Crystal record: Mo4InSe8 (F-43m)

This crystal was modelled from Mo4GaSe8 (Imm2) by replacing Ga by In.

GPAW relaxed the cell in PBEsol, with GPAW's PBE PAW data sets, plane waves to 550 eV, Gaussian smearing of 0.1 eV. A copy was also relaxed with the machine-learned potential MACE-MPA-0.

Computing times, on virtual CPUs of a shared server
Method | k-points | One run
PBEsol (GPAW) | 5×5×5 | 2.3 min on 8 CPUs
MACE-MPA-0 | n/a | under 1 s on 1 CPU
One run is the wall time to compute the 13-atom cell from scratch, at fixed geometry with those k-points, plus any analysis of its bands, orbitals and charges, which differs between methods.

The density of states is a broadened average over interpolated bands, and can be 20% or more from the value at the Fermi level itself. The orbitals' densities at the program's own Fermi level add up to more than the PBEsol density of states. Two such values in three are over 10% too low, and some by half. The spins were started parallel, and another order may lie lower.

Property | PBEsol | MACE-MPA-0
Formation energy (eV/atom) | −0.588 | −0.559
Spin moment per atom (μB) | 0.07 | n/a
Volume per atom (Å³) | 20.72 | 21.83
Bulk modulus (GPa) | n/a | 75
Density of states within 0.4 eV of E_F (states/eV per atom) | 0.38 | n/a

It has no band gap in PBEsol, and the states at the Fermi level are mainly Mo d.

At 0 K, MACE-MPA-0 finds no imaginary vibration at the zone centre.

{"space_group": "F-43m (No. 216)", "abc_angstrom": [10.252, 10.252, 10.252], "angles": [90, 90, 90], "sites": [["In", "4c", 0.25, 0.25, 0.25], ["Se", "16e", 0.1148, 0.1148, 0.8852], ["Se", "16e", 0.1076, 0.1076, 0.3924], ["Mo", "16e", 0.15, 0.15, 0.65]]}